Relaxed structures from a DFT study of Li on Cd's site in CdS (P63mc)

They can include metastable forms and reference structures, such as a clean host or a free molecule. Learned potentials proposed many of the starting structures, and made any amorphous part.

A periodic cell (Cd23LiS24, charge -1), relaxed in r2SCAN+rVV10:
48
Lattice="8.2872 0 -6.7361 -4.1436 7.1769 -6.7361 4.1436 7.1769 6.7361" pbc="T T T"
Cd 4.156 4.793 -10.115
Cd 6.171 8.391 -10.127
S 4.137 4.776 -7.571
S 2.059 8.377 -7.579
S 6.209 8.356 -7.572
Cd 6.258 5.939 -6.761
Cd -2.083 6.035 -6.761
Cd 2.064 5.978 -6.753
Cd 4.139 9.565 -6.752
Li 8.283 2.395 -6.732
S 8.299 2.397 -4.284
S 4.142 2.383 -4.205
S -2.056 5.981 -4.21
S 2.069 5.976 -4.207
S 6.229 5.978 -4.207
S -0.002 9.568 -4.209
S 4.15 9.573 -4.204
S 8.304 9.569 -4.208
S 6.223 13.169 -4.208
Cd 6.27 1.236 -3.398
Cd 8.304 4.732 -3.387
Cd 4.152 4.779 -3.381
Cd 2.07 8.373 -3.38
Cd 6.231 8.37 -3.381
Cd 4.15 11.975 -3.382
Cd 2.074 1.203 -3.307
Cd -0.001 4.783 -3.309
Cd 10.378 8.376 -3.311
S 1.986 1.236 -0.802
S -0.004 4.692 -0.805
S 4.131 4.777 -0.836
S 8.292 4.787 -0.834
S 2.071 8.359 -0.84
S 6.215 8.377 -0.839
S 10.43 8.415 -0.806
S -0.007 11.959 -0.838
S 4.128 11.959 -0.84
Cd 4.084 2.355 -0.029
Cd 2.013 5.944 -0.022
Cd 6.206 5.976 -0.017
Cd 10.36 6.04 -0.028
Cd 8.336 9.532 -0.022
Cd -0.005 9.563 -0.016
Cd 4.139 9.566 0.003
S 2.07 5.996 2.53
S 6.215 5.992 2.526
S 4.154 9.576 2.528
Cd 4.139 4.788 3.353

A periodic cell (Cd23LiS24, charge +1), relaxed in r2SCAN+rVV10:
48
Lattice="8.2872 0 -6.7361 -4.1436 7.1769 -6.7361 4.1436 7.1769 6.7361" pbc="T T T"
Cd 6.123 8.375 -10.085
S 4.143 4.806 -7.57
S 2.114 8.407 -7.626
S 6.193 8.344 -7.548
Cd 4.195 9.645 -6.757
Cd 2.061 6.042 -6.744
Cd 6.253 5.957 -6.714
Cd 6.373 13.062 -6.745
Cd 8.313 9.354 -6.627
Cd 0.368 9.798 -6.597
Cd 3.703 2.655 -6.465
Li 8.309 2.782 -6.465
S 8.304 2.486 -4.186
S -2.087 6.008 -4.227
S 2.1 5.986 -4.228
S 6.221 5.982 -4.18
S -0.027 9.49 -4.199
S 4.149 9.611 -4.21
S 6.265 13.169 -4.221
S 8.392 9.503 -4.089
S 4.082 2.324 -4.044
Cd 6.312 1.217 -3.449
Cd 4.154 4.796 -3.38
Cd 2.103 8.363 -3.376
Cd 6.222 8.387 -3.429
Cd -0.019 11.893 -3.361
Cd 8.318 11.932 -3.386
Cd 4.16 12.02 -3.427
Cd 8.3 4.825 -3.301
Cd 0 4.871 -3.345
S 11.382 8.171 -0.957
S 1.064 0.991 -0.933
S -0.017 4.78 -0.852
S 2.107 8.317 -0.853
S 6.197 8.401 -0.874
S 4.1 12.112 -0.888
S 4.123 4.831 -0.846
S 8.317 4.907 -0.767
S -0.001 11.684 -0.847
Cd 4.091 9.679 -0.163
Cd 2.001 5.943 0.027
Cd 6.194 6.041 0.019
Cd 1.925 13.042 -0.002
S 4.183 9.723 2.366
S 6.17 5.964 2.541
S 2.096 5.976 2.558
Cd 2.278 8.379 3.286
Cd 6.039 8.351 3.334

A periodic cell (Cd47LiS48, charge -1), relaxed in r2SCAN+rVV10:
96
Lattice="0 0 13.4722 12.4308 7.1769 0 0 14.3539 0" pbc="T T T"
Li 0.003 2.395 0.006
S 0.008 2.394 2.438
S 2.075 5.988 2.535
S 6.215 5.976 2.537
S 10.356 5.986 2.533
S 0.002 9.576 2.538
S 4.149 9.569 2.539
S 8.288 9.563 2.533
S 2.082 13.156 2.534
S 6.227 13.154 2.538
S 10.37 13.161 2.536
S 4.151 16.736 2.534
S 8.292 16.747 2.539
Cd 2.022 1.223 3.332
Cd 0.01 4.723 3.335
Cd 10.42 8.411 3.329
Cd 4.138 4.774 3.351
Cd 8.3 4.792 3.355
Cd 2.073 8.368 3.358
Cd 6.227 8.373 3.358
Cd 0 11.977 3.352
Cd 4.143 11.967 3.357
Cd 8.306 11.955 3.353
Cd 10.364 15.54 3.356
Cd 6.213 15.552 3.356
S 0.004 4.788 5.888
S 4.147 4.784 5.898
S 2.075 8.372 5.903
S 6.22 8.375 5.903
S 10.363 8.375 5.885
S 0.002 11.961 5.899
S 4.144 11.962 5.902
S 8.289 11.962 5.9
S 2.077 15.548 5.886
S 10.36 15.547 5.901
S 6.217 15.552 5.901
S 8.294 19.139 5.901
Cd 0.005 2.393 6.732
Cd 4.136 2.388 6.737
Cd 2.069 5.974 6.738
Cd 6.219 5.98 6.732
Cd 10.365 5.995 6.734
Cd 0.001 9.57 6.733
Cd 4.147 9.569 6.735
Cd 8.302 9.566 6.735
Cd 10.37 13.15 6.737
Cd 2.071 13.168 6.737
Cd 6.218 13.157 6.733
Cd 8.29 16.747 6.733
S 0.006 2.393 9.252
S 2.065 5.978 9.271
S 6.212 5.977 9.272
S 10.362 5.995 9.268
S 0.003 9.577 9.272
S 4.149 9.569 9.275
S 8.302 9.56 9.268
S 2.077 13.17 9.27
S 6.226 13.152 9.272
S 10.372 13.154 9.271
S 4.14 16.738 9.271
S 8.291 16.748 9.274
Cd 4.136 4.779 10.116
Cd 8.296 4.792 10.112
Cd 2.073 8.368 10.113
Cd 6.229 8.374 10.112
Cd 0.003 11.976 10.113
Cd 4.141 11.968 10.113
Cd 8.301 11.952 10.115
Cd 6.214 15.55 10.112
Cd 10.364 15.543 10.113
Cd 2.059 1.209 10.178
Cd 0.002 4.765 10.177
Cd 10.386 8.385 10.178
S 2.073 8.36 12.65
S 6.219 8.377 12.649
S 4.129 11.961 12.649
S 8.279 11.96 12.65
S 10.351 15.534 12.65
S 6.207 15.555 12.649
S 8.297 19.138 12.649
S 12.427 19.129 12.648
S 1.982 1.242 12.675
S 4.145 4.782 12.65
S 10.447 8.423 12.676
S 12.428 11.859 12.675
Cd 4.075 2.358 13.45
Cd 10.367 6.051 13.449
Cd 8.35 9.536 13.45
Cd 2.012 5.934 13.452
Cd 6.211 5.975 13.464
Cd 4.141 9.567 13.467
Cd 10.411 13.109 13.452
Cd 2.058 13.225 13.45
Cd 6.214 13.154 13.465
Cd 8.285 16.744 13.467
Cd 12.427 16.743 13.465

A periodic cell (Cd47LiS48, charge +1), relaxed in r2SCAN+rVV10:
96
Lattice="0 0 13.4722 12.4308 7.1769 0 0 14.3539 0" pbc="T T T"
Cd 2.022 5.973 0.022
Cd 6.206 6.038 0.041
Cd 10.387 13.135 0.017
Cd 6.206 13.206 0.047
Cd 12.412 16.533 0.035
Cd 4.56 2.672 0.193
Cd 7.863 9.835 0.195
Li 0.002 2.746 0.252
S 2.079 5.981 2.547
S 4.162 9.576 2.52
S 12.415 9.62 2.541
S 2.048 13.142 2.497
S 10.322 13.156 2.542
S 8.241 16.757 2.521
S 10.358 20.324 2.494
S 6.175 5.964 2.564
S 8.289 9.53 2.597
S 6.225 13.147 2.57
S 4.111 16.708 2.584
S 12.415 16.702 2.551
Cd 1.967 1.174 3.338
Cd 10.433 8.352 3.35
Cd 12.416 19.105 3.344
Cd 4.105 4.763 3.429
Cd 8.283 4.795 3.356
Cd 6.187 8.347 3.433
Cd 2.091 8.374 3.36
Cd 8.293 11.944 3.433
Cd 4.123 11.966 3.359
Cd 12.415 11.988 3.365
Cd 6.214 15.533 3.431
Cd 10.309 15.547 3.358
S 8.274 4.788 5.888
S 10.339 8.34 5.882
S 2.089 8.369 5.891
S 4.13 11.963 5.89
S 12.415 12.017 5.889
S 2.064 15.518 5.877
S 10.312 15.542 5.889
S 12.415 19.103 5.874
S 4.128 4.741 5.955
S 6.21 8.373 5.958
S 8.272 11.922 5.957
S 6.19 15.555 5.958
Cd 12.42 9.598 6.574
Cd 2.064 5.987 6.736
Cd 6.202 5.962 6.731
Cd 2.041 13.129 6.708
Cd 6.195 13.148 6.734
Cd 10.34 13.163 6.746
Cd 12.415 16.698 6.675
Cd 8.276 16.765 6.743
Cd 10.361 20.304 6.719
Cd 8.307 9.529 6.794
Cd 4.125 9.588 6.751
Cd 4.091 16.705 6.803
S 12.425 9.706 9.106
S 2.047 13.124 9.248
S 12.423 16.679 9.212
S 2.079 5.986 9.268
S 6.199 5.957 9.274
S 4.145 9.595 9.286
S 6.216 13.138 9.277
S 10.341 13.16 9.274
S 8.272 16.77 9.282
S 10.37 20.302 9.254
S 8.361 9.493 9.359
S 4.054 16.672 9.362
Cd 1.888 1.171 9.992
Cd 6.206 8.361 10.042
Cd 10.527 8.351 10
Cd 6.214 15.538 10.048
Cd 12.425 19.056 10.04
Cd 4.122 4.75 10.055
Cd 8.282 4.805 10.113
Cd 2.075 8.373 10.087
Cd 8.291 11.923 10.051
Cd 4.132 11.985 10.116
Cd 10.342 15.549 10.088
Cd 12.429 12.025 10.151
S 1.043 0.953 12.486
S 11.361 8.142 12.491
S 4.137 4.844 12.612
S 2.106 8.341 12.621
S 6.175 8.397 12.602
S 8.271 12.008 12.607
S 12.424 11.966 12.649
S 10.294 15.509 12.621
S 6.236 15.567 12.609
S 12.417 18.864 12.566
S 8.302 4.879 12.656
S 4.107 12.057 12.658
Cd 4.088 9.634 13.461
Cd 1.908 13.023 13.451
Cd 8.318 16.811 13.46
Cd 10.5 20.206 13.45

A periodic cell (Cd23LiS24, charge +1), relaxed in HSE06:
48
Lattice="8.2872 0 -6.7361 -4.1436 7.1769 -6.7361 4.1436 7.1769 6.7361" pbc="T T T"
Cd 6.126 8.378 -10.089
S 4.134 4.807 -7.563
S 2.12 8.408 -7.619
S 6.198 8.346 -7.55
Cd 4.199 9.64 -6.752
Cd 2.054 6.041 -6.744
Cd 6.252 5.958 -6.715
Cd 6.37 13.054 -6.738
Cd 8.311 9.377 -6.642
Cd 0.403 9.816 -6.582
Cd 3.676 2.665 -6.465
Li 8.306 2.768 -6.473
S 8.299 2.481 -4.186
S -2.089 6.004 -4.222
S 2.096 5.986 -4.227
S 6.219 5.983 -4.18
S -0.016 9.499 -4.195
S 4.154 9.611 -4.205
S 6.266 13.17 -4.216
S 4.075 2.337 -4.056
S 8.387 9.503 -4.104
Cd 6.305 1.221 -3.445
Cd 4.152 4.801 -3.375
Cd 2.106 8.361 -3.375
Cd 6.225 8.386 -3.422
Cd -0.017 11.897 -3.363
Cd 8.316 11.926 -3.384
Cd 4.159 12.021 -3.427
Cd 8.298 4.822 -3.305
Cd 0 4.868 -3.337
S 1.061 0.973 -0.952
S 11.388 8.151 -0.973
S 2.1 8.322 -0.853
S 6.188 8.403 -0.867
S 4.1 12.096 -0.887
S -0.013 4.784 -0.842
S 4.134 4.833 -0.839
S 8.32 4.897 -0.771
S 0.002 11.708 -0.85
Cd 4.086 9.671 -0.149
Cd 2.008 5.948 0.025
Cd 6.202 6.042 0.019
Cd 1.932 13.037 0.004
S 4.178 9.717 2.377
S 6.171 5.965 2.537
S 2.096 5.973 2.555
Cd 6.039 8.349 3.319
Cd 2.272 8.375 3.274

A periodic cell (Cd23LiS24, charge -1), relaxed in HSE06:
48
Lattice="8.2872 0 -6.7361 -4.1436 7.1769 -6.7361 4.1436 7.1769 6.7361" pbc="T T T"
Cd 4.156 4.793 -10.115
Cd 6.171 8.391 -10.127
S 4.137 4.776 -7.571
S 2.059 8.377 -7.579
S 6.209 8.356 -7.572
Cd 6.258 5.939 -6.761
Cd -2.083 6.035 -6.761
Cd 2.064 5.978 -6.753
Cd 4.139 9.565 -6.752
Li 8.283 2.395 -6.732
S 8.299 2.397 -4.284
S 4.142 2.383 -4.205
S -2.056 5.981 -4.21
S 2.069 5.976 -4.207
S 6.229 5.978 -4.207
S -0.002 9.568 -4.209
S 4.15 9.573 -4.204
S 8.304 9.569 -4.208
S 6.223 13.169 -4.208
Cd 6.27 1.236 -3.398
Cd 8.304 4.732 -3.387
Cd 4.152 4.779 -3.381
Cd 2.07 8.373 -3.38
Cd 6.231 8.37 -3.381
Cd 4.15 11.975 -3.382
Cd 2.074 1.203 -3.307
Cd -0.001 4.783 -3.309
Cd 10.378 8.376 -3.311
S 1.986 1.236 -0.802
S -0.004 4.692 -0.805
S 4.131 4.777 -0.836
S 8.292 4.787 -0.834
S 2.071 8.359 -0.84
S 6.215 8.377 -0.839
S 10.43 8.415 -0.806
S -0.007 11.959 -0.838
S 4.128 11.959 -0.84
Cd 4.084 2.355 -0.029
Cd 2.013 5.944 -0.022
Cd 6.206 5.976 -0.017
Cd 10.36 6.04 -0.028
Cd 8.336 9.532 -0.022
Cd -0.005 9.563 -0.016
Cd 4.139 9.566 0.003
S 2.07 5.996 2.53
S 6.215 5.992 2.526
S 4.154 9.576 2.528
Cd 4.139 4.788 3.353

A periodic cell (Cd23LiS24, net moment 1 μB), relaxed in HSE06:
48
Lattice="8.2872 0 -6.7361 -4.1436 7.1769 -6.7361 4.1436 7.1769 6.7361" pbc="T T T"
Cd 4.148 4.803 -10.12
Cd 6.153 8.399 -10.144
S 4.136 4.789 -7.578
S 2.055 8.383 -7.586
S 6.206 8.365 -7.586
Li 8.264 2.405 -6.758
Cd 6.26 5.95 -6.768
Cd -2.084 6.041 -6.771
Cd 2.061 5.986 -6.752
Cd 4.14 9.57 -6.751
Cd 8.277 9.566 -6.744
S 8.279 2.403 -4.297
S 4.134 2.392 -4.212
S -2.067 5.989 -4.216
S 2.056 5.979 -4.212
S 6.215 5.992 -4.215
S -0.015 9.573 -4.222
S 4.135 9.576 -4.209
S 8.292 9.576 -4.205
S 6.213 13.173 -4.217
Cd 6.252 1.235 -3.403
Cd 8.28 4.731 -3.399
Cd 4.138 4.783 -3.388
Cd 2.049 8.374 -3.382
Cd 6.215 8.379 -3.374
Cd 4.137 11.98 -3.383
Cd 2.057 1.207 -3.313
Cd -0.02 4.783 -3.32
Cd 10.368 8.384 -3.31
S 1.986 1.236 -0.823
S -0.009 4.692 -0.815
S 4.128 4.787 -0.845
S 8.289 4.795 -0.844
S 2.061 8.357 -0.844
S 6.218 8.381 -0.84
S 10.427 8.421 -0.808
S -0.005 11.959 -0.849
S 4.127 11.961 -0.849
Cd 4.08 2.366 -0.042
Cd 2.009 5.944 -0.018
Cd 6.208 5.979 -0.017
Cd 10.366 6.038 -0.034
Cd 4.13 9.565 -0.003
Cd 8.334 9.555 -0.02
S 2.056 6 2.529
S 6.206 5.996 2.522
S 4.139 9.576 2.518
Cd 4.129 4.786 3.345

A periodic cell (Cd23LiS24, charge +1), relaxed in DD-RSH-CAM:
48
Lattice="8.2872 0 -6.7361 -4.1436 7.1769 -6.7361 4.1436 7.1769 6.7361" pbc="T T T"
Cd 6.127 8.379 -10.09
S 4.133 4.806 -7.563
S 2.119 8.412 -7.62
S 6.198 8.343 -7.55
Cd 4.2 9.641 -6.753
Cd 2.055 6.044 -6.746
Cd 6.251 5.955 -6.716
Cd 6.373 13.057 -6.738
Cd 8.311 9.376 -6.641
Cd 0.386 9.807 -6.589
Cd 3.691 2.658 -6.467
Li 8.306 2.77 -6.47
S 8.299 2.482 -4.19
S -2.089 6.005 -4.221
S 2.097 5.984 -4.228
S 6.219 5.982 -4.18
S -0.017 9.498 -4.196
S 4.152 9.611 -4.206
S 6.267 13.171 -4.217
S 4.075 2.334 -4.053
S 8.388 9.502 -4.101
Cd 6.304 1.221 -3.445
Cd 4.152 4.8 -3.373
Cd 2.104 8.36 -3.375
Cd 6.224 8.386 -3.423
Cd -0.018 11.896 -3.362
Cd 8.317 11.926 -3.383
Cd 4.159 12.022 -3.428
Cd 8.298 4.822 -3.305
Cd 0 4.867 -3.338
S 11.392 8.157 -0.969
S 1.056 0.978 -0.948
S 2.099 8.319 -0.852
S 6.19 8.407 -0.868
S 4.1 12.1 -0.888
S -0.013 4.777 -0.841
S 4.134 4.832 -0.839
S 8.32 4.9 -0.77
S 0.002 11.706 -0.848
Cd 4.085 9.672 -0.153
Cd 2.008 5.945 0.026
Cd 6.2 6.045 0.017
Cd 1.931 13.04 0.004
S 4.181 9.718 2.372
S 6.17 5.965 2.537
S 2.096 5.975 2.557
Cd 6.038 8.35 3.322
Cd 2.275 8.377 3.275

A periodic cell (Cd23LiS24, charge -1), relaxed in DD-RSH-CAM:
48
Lattice="8.2872 0 -6.7361 -4.1436 7.1769 -6.7361 4.1436 7.1769 6.7361" pbc="T T T"
Cd 4.156 4.793 -10.115
Cd 6.171 8.391 -10.127
S 4.137 4.776 -7.571
S 2.059 8.377 -7.579
S 6.209 8.356 -7.572
Cd 6.258 5.939 -6.761
Cd -2.083 6.035 -6.761
Cd 2.064 5.978 -6.753
Cd 4.139 9.565 -6.752
Li 8.283 2.395 -6.732
S 8.299 2.397 -4.284
S 4.142 2.383 -4.205
S -2.056 5.981 -4.21
S 2.069 5.976 -4.207
S 6.229 5.978 -4.207
S -0.002 9.568 -4.209
S 4.15 9.573 -4.204
S 8.304 9.569 -4.208
S 6.223 13.169 -4.208
Cd 6.27 1.236 -3.398
Cd 8.304 4.732 -3.387
Cd 4.152 4.779 -3.381
Cd 2.07 8.373 -3.38
Cd 6.231 8.37 -3.381
Cd 4.15 11.975 -3.382
Cd 2.074 1.203 -3.307
Cd -0.001 4.783 -3.309
Cd 10.378 8.376 -3.311
S 1.986 1.236 -0.802
S -0.004 4.692 -0.805
S 4.131 4.777 -0.836
S 8.292 4.787 -0.834
S 2.071 8.359 -0.84
S 6.215 8.377 -0.839
S 10.43 8.415 -0.806
S -0.007 11.959 -0.838
S 4.128 11.959 -0.84
Cd 4.084 2.355 -0.029
Cd 2.013 5.944 -0.022
Cd 6.206 5.976 -0.017
Cd 10.36 6.04 -0.028
Cd 8.336 9.532 -0.022
Cd -0.005 9.563 -0.016
Cd 4.139 9.566 0.003
S 2.07 5.996 2.53
S 6.215 5.992 2.526
S 4.154 9.576 2.528
Cd 4.139 4.788 3.353

A periodic cell (Cd23LiS24, net moment 1 μB), relaxed in DD-RSH-CAM:
48
Lattice="8.2872 0 -6.7361 -4.1436 7.1769 -6.7361 4.1436 7.1769 6.7361" pbc="T T T"
Cd 6.154 8.396 -10.161
S 4.137 4.785 -7.579
S 2.048 8.382 -7.587
S 6.209 8.367 -7.598
Cd 4.197 2.377 -6.753
Cd -2.07 6.041 -6.762
Cd 2.061 5.982 -6.755
Cd 6.259 5.955 -6.777
Cd 4.146 9.565 -6.757
Li 8.238 2.436 -6.717
S 8.271 2.404 -4.298
S 4.127 2.39 -4.203
S -2.065 5.981 -4.21
S 2.049 5.981 -4.214
S 6.21 5.991 -4.221
S -0.012 9.579 -4.216
S 4.134 9.576 -4.216
S 8.291 9.574 -4.214
S 6.207 13.171 -4.222
Cd 6.243 1.226 -3.404
Cd 8.275 4.738 -3.401
Cd 4.133 4.791 -3.391
Cd 2.054 8.374 -3.378
Cd 6.214 8.378 -3.383
Cd 4.131 11.978 -3.386
Cd 8.281 11.974 -3.384
Cd 2.043 1.205 -3.309
Cd -0.015 4.779 -3.31
Cd 10.363 8.39 -3.315
S 1.983 1.244 -0.804
S -0.01 4.68 -0.804
S 4.128 4.787 -0.849
S 8.294 4.792 -0.847
S 2.069 8.35 -0.844
S 6.228 8.376 -0.845
S 10.442 8.423 -0.809
S 0.004 11.961 -0.846
S 4.129 11.957 -0.85
Cd 4.089 2.376 -0.029
Cd 2.009 5.939 -0.015
Cd 6.213 5.975 -0.018
Cd 10.374 6.034 -0.04
Cd -0.003 9.563 -0.021
Cd 4.14 9.559 -0.008
S 2.054 6.003 2.532
S 6.204 6.001 2.519
S 4.142 9.575 2.514
Cd 4.126 4.796 3.349
